Relaxed structures: ZrSi

In ZrSi, one Si atom in 12 was replaced by Ga or Ge. All runs used one cell of 24 atoms, in which the atoms and the lattice relaxed.

Ga substituting for Si in ZrSi (Cmcm), 1 in 12, relaxed in r2SCAN:
{"group": "Imm2", "cell": {"a": 7.531, "b": 11.325, "c": 9.984}, "sites": [["Ga", "2b", 0, 0.5, 0.2061], ["Si", "2a", 0, 0, 0.7025], ["Si", "4c", 0.25, 0, 0.5466], ["Si", "4d", 0, 0.1678, 0.2027], ["Si", "4d", 0, 0.3344, 0.7028], ["Si", "8e", 0.25, 0.1666, 0.047], ["Zr", "2a", 0, 0, 0.9792], ["Zr", "2b", 0, 0.5, 0.4834], ["Zr", "4c", 0.249, 0, 0.2697], ["Zr", "4d", 0, 0.167, 0.4796], ["Zr", "4d", 0, 0.3322, 0.9777], ["Zr", "8e", 0.247, 0.1687, 0.7707]]}

Ga substituting for Si in ZrSi (Cmcm), 1 in 12, relaxed in PBEsol:
{"group": "Imm2", "cell": {"a": 7.494, "b": 11.21, "c": 9.916}, "sites": [["Ga", "2a", 0, 0, 0.0434], ["Si", "2b", 0, 0.5, 0.5468], ["Si", "4c", 0.25, 0, 0.204], ["Si", "4d", 0, 0.1655, 0.5466], ["Si", "4d", 0, 0.3321, 0.0465], ["Si", "8e", 0.2499, 0.3334, 0.2037], ["Zr", "2a", 0, 0, 0.7668], ["Zr", "2b", 0, 0.5, 0.2708], ["Zr", "4c", 0.2489, 0.5, 0.9802], ["Zr", "4d", 0, 0.1677, 0.2723], ["Zr", "4d", 0, 0.333, 0.7704], ["Zr", "8e", 0.247, 0.3314, 0.4793]]}

Ga substituting for Si in ZrSi (Cmcm), 1 in 12, relaxed in r2SCAN+SOC:
{"group": "Imm2", "cell": {"a": 7.53, "b": 11.322, "c": 9.984}, "sites": [["Ga", "2b", 0, 0.5, 0.206], ["Si", "2a", 0, 0, 0.7024], ["Si", "4c", 0.2499, 0, 0.5467], ["Si", "4d", 0, 0.1678, 0.2027], ["Si", "4d", 0, 0.3344, 0.7027], ["Si", "8e", 0.25, 0.1666, 0.0471], ["Zr", "2a", 0, 0, 0.9791], ["Zr", "2b", 0, 0.5, 0.4832], ["Zr", "4c", 0.249, 0, 0.2698], ["Zr", "4d", 0, 0.167, 0.4795], ["Zr", "4d", 0, 0.3322, 0.9776], ["Zr", "8e", 0.247, 0.1687, 0.7708]]}

Ga substituting for Si in ZrSi (Cmcm), 1 in 12, relaxed in HSE06:
{"group": "Imm2", "cell": {"a": 7.506, "b": 11.284, "c": 9.957}, "sites": [["Ga", "2b", 0, 0.5, 0.9564], ["Si", "2a", 0, 0, 0.453], ["Si", "4c", 0.2498, 0, 0.2959], ["Si", "4d", 0, 0.1679, 0.9533], ["Si", "4d", 0, 0.3345, 0.4534], ["Si", "8e", 0.2499, 0.1666, 0.7965], ["Zr", "2a", 0, 0, 0.729], ["Zr", "2b", 0, 0.5, 0.2334], ["Zr", "4c", 0.2489, 0, 0.0198], ["Zr", "4d", 0, 0.1671, 0.2293], ["Zr", "4d", 0, 0.3322, 0.7274], ["Zr", "8e", 0.2468, 0.1688, 0.5209]]}

Ge substituting for Si in ZrSi (Cmcm), 1 in 12, relaxed in r2SCAN:
{"group": "Imm2", "cell": {"a": 7.534, "b": 11.327, "c": 9.961}, "sites": [["Ge", "2b", 0, 0.5, 0.2068], ["Si", "2a", 0, 0, 0.7029], ["Si", "4c", 0.2473, 0, 0.5447], ["Si", "4d", 0, 0.1667, 0.2029], ["Si", "4d", 0, 0.3341, 0.7029], ["Si", "8e", 0.2497, 0.1666, 0.0468], ["Zr", "2a", 0, 0, 0.9794], ["Zr", "2b", 0, 0.5, 0.483], ["Zr", "4c", 0.2498, 0, 0.2698], ["Zr", "4d", 0, 0.1673, 0.4796], ["Zr", "4d", 0, 0.333, 0.9792], ["Zr", "8e", 0.2479, 0.1683, 0.7705]]}

Ge substituting for Si in ZrSi (Cmcm), 1 in 12, relaxed in PBEsol:
{"group": "Imm2", "cell": {"a": 7.5, "b": 11.207, "c": 9.893}, "sites": [["Ge", "2b", 0, 0.5, 0.2072], ["Si", "2a", 0, 0, 0.7035], ["Si", "4c", 0.2474, 0, 0.5442], ["Si", "4d", 0, 0.1668, 0.2036], ["Si", "4d", 0, 0.3341, 0.7035], ["Si", "8e", 0.2497, 0.1666, 0.0462], ["Zr", "2a", 0, 0, 0.9794], ["Zr", "2b", 0, 0.5, 0.4827], ["Zr", "4c", 0.2497, 0, 0.2699], ["Zr", "4d", 0, 0.1673, 0.4795], ["Zr", "4d", 0, 0.3332, 0.9792], ["Zr", "8e", 0.2479, 0.1681, 0.7706]]}

Ge substituting for Si in ZrSi (Cmcm), 1 in 12, relaxed in r2SCAN+SOC:
{"group": "Imm2", "cell": {"a": 7.533, "b": 11.328, "c": 9.958}, "sites": [["Ge", "2b", 0, 0.5, 0.2068], ["Si", "2a", 0, 0, 0.7029], ["Si", "4c", 0.2473, 0, 0.5447], ["Si", "4d", 0, 0.1668, 0.2029], ["Si", "4d", 0, 0.3341, 0.7029], ["Si", "8e", 0.2497, 0.1666, 0.0468], ["Zr", "2a", 0, 0, 0.9795], ["Zr", "2b", 0, 0.5, 0.483], ["Zr", "4c", 0.2497, 0, 0.2698], ["Zr", "4d", 0, 0.1673, 0.4796], ["Zr", "4d", 0, 0.3331, 0.9792], ["Zr", "8e", 0.2479, 0.1682, 0.7705]]}

Ge substituting for Si in ZrSi (Cmcm), 1 in 12, relaxed in HSE06:
{"group": "Imm2", "cell": {"a": 7.509, "b": 11.281, "c": 9.932}, "sites": [["Ge", "2b", 0, 0.5, 0.9569], ["Si", "2a", 0, 0, 0.4535], ["Si", "4c", 0.2473, 0, 0.2942], ["Si", "4d", 0, 0.1668, 0.9535], ["Si", "4d", 0, 0.3341, 0.4535], ["Si", "8e", 0.2497, 0.1666, 0.7963], ["Zr", "2a", 0, 0, 0.7292], ["Zr", "2b", 0, 0.5, 0.2326], ["Zr", "4c", 0.2497, 0, 0.0201], ["Zr", "4d", 0, 0.1673, 0.2293], ["Zr", "4d", 0, 0.3331, 0.7289], ["Zr", "8e", 0.2479, 0.1682, 0.5209]]}
